Relaxed structures: MoCr2

Films of MoCr2 with (10-10) faces were cut to different thicknesses. Each has the bulk's composition, and bare surfaces. The in-plane lattice was held at the bulk's, and all atoms relaxed.

The (10-10) surface of MoCr2 (P63/mmc), 4.1 Å film, relaxed in r2SCAN:
12
Lattice="4.7824 0 0 0 7.8425 0 0 0 15.7976" pbc="T T F"
Mo 0 0.399 6.792
Cr 2.391 1.961 6.828
Mo 0 3.522 6.792
Cr 1.211 5.882 6.982
Cr 3.571 5.882 6.982
Cr 2.391 0 7.899
Cr 2.391 3.921 7.899
Cr 1.211 1.961 8.816
Cr 3.571 1.961 8.816
Mo 0 4.32 9.006
Cr 2.391 5.882 8.97
Mo 0 7.444 9.006

The (10-10) surface of MoCr2 (P63/mmc), 4.1 Å film, relaxed in PBEsol:
12
Lattice="4.7539 0 0 0 7.8069 0 0 0 15.7976" pbc="T T F"
Mo 0 0.444 6.804
Cr 2.377 1.952 6.806
Mo 0 3.46 6.804
Cr 1.172 5.855 6.968
Cr 3.582 5.855 6.968
Cr 2.377 0 7.899
Cr 2.377 3.903 7.899
Cr 1.172 1.952 8.829
Cr 3.582 1.952 8.829
Mo 0 4.347 8.993
Cr 2.377 5.855 8.992
Mo 0 7.363 8.993

The (10-10) surface of MoCr2 (P63/mmc), 8.2 Å film, relaxed in r2SCAN (doubtful: the cells may differ in a second way, such as a distortion that only some of them made, so their differences needn't come from the stated change):
24
Lattice="4.7824 0 0 0 7.8425 0 0 0 19.9145" pbc="T T F"
Cr 2.391 1.961 6.472
Mo 0 0.547 6.771
Mo 0 3.375 6.771
Cr 1.01 5.882 7.143
Cr 3.772 5.882 7.143
Cr 2.391 0.108 7.702
Cr 2.391 3.814 7.702
Cr 1.165 1.961 8.725
Cr 3.618 1.961 8.725
Cr 2.391 5.882 9.102
Mo 0 4.396 9.323
Mo 0 7.368 9.323
Mo 2.391 0.475 10.591
Mo 2.391 3.447 10.591
Cr 0 1.961 10.813
Cr 1.226 5.882 11.19
Cr 3.556 5.882 11.19
Cr 0 4.029 12.213
Cr 0 7.735 12.213
Cr 1.381 1.961 12.771
Cr 3.402 1.961 12.771
Mo 2.391 4.468 13.144
Mo 2.391 7.296 13.144
Cr 0 5.882 13.442

The (10-10) surface of MoCr2 (P63/mmc), 8.2 Å film, relaxed in PBEsol (doubtful: the cells may differ in a second way, such as a distortion that only some of them made, so their differences needn't come from the stated change):
24
Lattice="4.7539 0 0 0 7.8069 0 0 0 19.9145" pbc="T T F"
Cr 2.377 1.952 6.506
Mo 0 0.539 6.794
Mo 0 3.364 6.794
Cr 1.015 5.855 7.15
Cr 3.739 5.855 7.15
Cr 2.377 0.087 7.725
Cr 2.377 3.817 7.725
Cr 1.161 1.952 8.727
Cr 3.593 1.952 8.727
Cr 2.377 5.855 9.121
Mo 0 4.378 9.321
Mo 0 7.332 9.321
Mo 2.377 0.475 10.594
Mo 2.377 3.429 10.594
Cr 0 1.952 10.793
Cr 1.216 5.855 11.187
Cr 3.538 5.855 11.187
Cr 0 3.99 12.189
Cr 0 7.72 12.189
Cr 1.362 1.952 12.765
Cr 3.392 1.952 12.765
Mo 2.377 4.443 13.121
Mo 2.377 7.268 13.121
Cr 0 5.855 13.409

The (10-10) surface of MoCr2 (P63/mmc), 12.4 Å film, relaxed in r2SCAN (doubtful: the cells may differ in a second way, such as a distortion that only some of them made, so their differences needn't come from the stated change):
36
Lattice="4.7824 0 0 0 7.8425 0 0 0 24.0314" pbc="T T F"
Cr 2.391 1.961 6.732
Mo 0 0.337 6.758
Mo 0 3.584 6.758
Cr 1.185 5.882 7.073
Cr 3.597 5.882 7.073
Cr 2.391 4.029 7.805
Cr 2.391 7.734 7.805
Cr 1.198 1.961 8.601
Cr 3.584 1.961 8.601
Mo 0 4.383 9.226
Mo 0 7.381 9.226
Cr 2.391 5.882 9.318
Mo 2.391 0.44 10.607
Cr 0 1.961 10.615
Mo 2.391 3.481 10.607
Cr 1.226 5.882 11.323
Cr 3.556 5.882 11.323
Cr 0 0 12.016
Cr 0 3.921 12.016
Cr 1.226 1.961 12.708
Cr 3.556 1.961 12.708
Mo 2.391 4.361 13.424
Cr 0 5.882 13.416
Mo 2.391 7.403 13.424
Cr 2.391 1.961 14.714
Mo 0 0.461 14.806
Mo 0 3.46 14.806
Cr 1.198 5.882 15.43
Cr 3.584 5.882 15.43
Cr 2.391 0.108 16.226
Cr 2.391 3.813 16.226
Cr 1.185 1.961 16.958
Cr 3.597 1.961 16.958
Mo 0 4.259 17.274
Cr 2.391 5.882 17.3
Mo 0 7.505 17.274

The (10-10) surface of MoCr2 (P63/mmc), 12.4 Å film, relaxed in PBEsol (doubtful: the cells may differ in a second way, such as a distortion that only some of them made, so their differences needn't come from the stated change):
36
Lattice="4.7539 0 0 0 7.8069 0 0 0 24.0314" pbc="T T F"
Cr 2.377 1.952 6.726
Mo 0 0.385 6.794
Mo 0 3.518 6.794
Cr 1.157 5.855 7.102
Cr 3.597 5.855 7.102
Cr 2.377 3.992 7.806
Cr 2.377 7.719 7.806
Cr 1.188 1.952 8.649
Cr 3.566 1.952 8.649
Mo 0 4.371 9.258
Cr 2.377 5.855 9.313
Mo 0 7.34 9.258
Mo 2.377 0.436 10.612
Cr 0 1.952 10.629
Mo 2.377 3.467 10.612
Cr 1.226 5.855 11.326
Cr 3.528 5.855 11.326
Cr 0 0 12.016
Cr 0 3.903 12.016
Cr 1.226 1.952 12.705
Cr 3.528 1.952 12.705
Mo 2.377 4.34 13.42
Cr 0 5.855 13.402
Mo 2.377 7.37 13.42
Cr 2.377 1.952 14.718
Mo 0 0.467 14.774
Mo 0 3.436 14.774
Cr 1.188 5.855 15.383
Cr 3.566 5.855 15.383
Cr 2.377 0.088 16.226
Cr 2.377 3.815 16.226
Cr 1.157 1.952 16.93
Cr 3.597 1.952 16.93
Mo 0 4.289 17.237
Mo 0 7.422 17.237
Cr 2.377 5.855 17.305
